K6InAuS4 (R-3)

K6InAuS4 was modelled from Ag6InAuS4 (R-3; itself made from Na3AuS2 by substitution) by replacing Ag by Cu, then replacing Cu by K.

VASP relaxed the cell in PBEsol, with PBE PAW potentials (S, K_sv, In_d, Au), a 520 eV cutoff, Gaussian smearing of 0.1 eV. That geometry also served for r2SCAN (GPAW). A copy was also relaxed with the machine-learned potential PET-OMat-S.

Computing times, on virtual CPUs of a shared server
Method | k-points | One run
PBEsol (VASP) | 5×5×5 | not given
r2SCAN (GPAW) | 5×5×5 | 18 min on 8 CPUs
PET-OMat-S | n/a | under 1 s on 1 CPU
One run is the wall time to compute the 12-atom cell from scratch, at fixed geometry with those k-points, plus any analysis of its bands, orbitals and charges, which differs between methods.

The cell's proportions changed by 61% as it relaxed. A machine-learned potential finds that this structure, once disturbed, distorts and gains at least 76 meV per atom. The formation energy's elemental references include the S8 molecule.

Method | Band gap (eV) | Formation energy (eV/atom) | Volume per atom (Å³) | Bulk modulus (GPa)
PBEsol | 0.77 | −0.810 | 33.07 | n/a
PET-OMat-S | n/a | −0.847 | 35.07 | 15
r2SCAN | 0.90 | n/a | n/a | n/a

In PBEsol the gap is indirect; the valence edge is mainly S p.

At 0 K, PET-OMat-S finds it unstable, with imaginary vibration at the zone centre (down to 79i cm⁻¹).

The crystal is trigonal (R-3). Its primitive cell in extended XYZ format, in Å:
12
Lattice="4.2686 -6.2881 2.4645 -4.2686 -6.2881 2.4645 0 -6.2881 -4.9289" pbc="T T T"
S 0 -2.319 0
S 0 -6.747 0
S 0 -12.117 0
S 0 -16.545 0
K 1.911 -7.802 -2.541
K 1.245 -7.802 2.926
K -3.156 -7.802 -0.385
K -1.911 -11.063 2.541
K -1.245 -11.063 -2.926
K 3.156 -11.063 0.385
In 0 -9.432 0
Au 0 0 0